Relaxed structures: Ni3SnPbS2

Biaxial strain was applied to Ni3SnPbS2 in the (0001) plane. Positive strain is tensile. Indices refer to the conventional cell of the ordered crystal (R-3m). The atoms and the rest of the lattice relaxed, so that the only stress is the imposed one.

Ni3SnPbS2 (R-3m), +1% biaxial strain in the (0001) plane, relaxed in PBE:
{"group": "R-3m", "cell": {"a": 5.583, "c": 13.851}, "sites": [["Ni", "9d", 0, 0.5, 0.5], ["Pb", "3a", 0, 0, 0], ["S", "6c", 0, 0, 0.274], ["Sn", "3b", 0, 0, 0.5]]}

Ni3SnPbS2 (R-3m), +1% biaxial strain in the (0001) plane, relaxed in r2SCAN:
{"group": "R-3m", "cell": {"a": 5.533, "c": 13.604}, "sites": [["Ni", "9d", 0, 0.5, 0.5], ["Pb", "3a", 0, 0, 0], ["S", "6c", 0, 0, 0.2754], ["Sn", "3b", 0, 0, 0.5]]}

Ni3SnPbS2 (R-3m), +2% biaxial strain in the (0001) plane, relaxed in PBE:
{"group": "R-3m", "cell": {"a": 5.638, "c": 13.709}, "sites": [["Ni", "9d", 0, 0.5, 0.5], ["Pb", "3a", 0, 0, 0], ["S", "6c", 0, 0, 0.2736], ["Sn", "3b", 0, 0, 0.5]]}

Ni3SnPbS2 (R-3m), +2% biaxial strain in the (0001) plane, relaxed in r2SCAN:
{"group": "R-3m", "cell": {"a": 5.588, "c": 13.466}, "sites": [["Ni", "9d", 0, 0.5, 0.5], ["Pb", "3a", 0, 0, 0], ["S", "6c", 0, 0, 0.2751], ["Sn", "3b", 0, 0, 0.5]]}

Ni3SnPbS2 (R-3m), +3% biaxial strain in the (0001) plane, relaxed in PBE:
{"group": "R-3m", "cell": {"a": 5.693, "c": 13.577}, "sites": [["Ni", "9d", 0, 0.5, 0.5], ["Pb", "3a", 0, 0, 0], ["S", "6c", 0, 0, 0.2732], ["Sn", "3b", 0, 0, 0.5]]}

Ni3SnPbS2 (R-3m), +3% biaxial strain in the (0001) plane, relaxed in r2SCAN:
{"group": "R-3m", "cell": {"a": 5.642, "c": 13.34}, "sites": [["Ni", "9d", 0, 0.5, 0.5], ["Pb", "3a", 0, 0, 0], ["S", "6c", 0, 0, 0.2746], ["Sn", "3b", 0, 0, 0.5]]}

Ni3SnPbS2 (R-3m), +3% biaxial strain in the (0001) plane, other dimensions held, relaxed in PBE:
{"group": "R-3m", "cell": {"a": 5.693, "c": 14.008}, "sites": [["Ni", "9d", 0, 0.5, 0.5], ["Pb", "3a", 0, 0, 0], ["S", "6c", 0, 0, 0.2704], ["Sn", "3b", 0, 0, 0.5]]}

Ni3SnPbS2 (R-3m), +3% biaxial strain in the (0001) plane, other dimensions held, relaxed in r2SCAN:
{"group": "R-3m", "cell": {"a": 5.642, "c": 13.753}, "sites": [["Ni", "9d", 0, 0.5, 0.5], ["Pb", "3a", 0, 0, 0], ["S", "6c", 0, 0, 0.272], ["Sn", "3b", 0, 0, 0.5]]}
